Relaxed structures: MnCo2Si

In MnCo2Si, one Mn atom in 8 was replaced by Ta or Ir. All runs used one cell of 32 atoms, in which the atoms and the lattice relaxed.

Ta substituting for Mn in MnCo2Si (Fm-3m), 1 in 8, spin-polarized, relaxed in PBEsol (VASP):
{"group": "Fm-3m", "cell": {"a": 11.199}, "sites": [["Co", "32f", 0.1253, 0.1253, 0.3747], ["Co", "32f", 0.1262, 0.1262, 0.1262], ["Mn", "4b", 0, 0, 0.5], ["Mn", "24d", 0, 0.25, 0.25], ["Si", "8c", 0.25, 0.25, 0.25], ["Si", "24e", 0, 0, 0.2544], ["Ta", "4a", 0, 0, 0]]}

Ir substituting for Mn in MnCo2Si (Fm-3m), 1 in 8, spin-polarized, relaxed in PBEsol (VASP):
{"group": "Fm-3m", "cell": {"a": 11.166}, "sites": [["Co", "32f", 0.1245, 0.1245, 0.3755], ["Co", "32f", 0.1273, 0.1273, 0.1273], ["Ir", "4a", 0, 0, 0], ["Mn", "4b", 0, 0, 0.5], ["Mn", "24d", 0, 0.25, 0.25], ["Si", "8c", 0.25, 0.25, 0.25], ["Si", "24e", 0, 0, 0.2503]]}
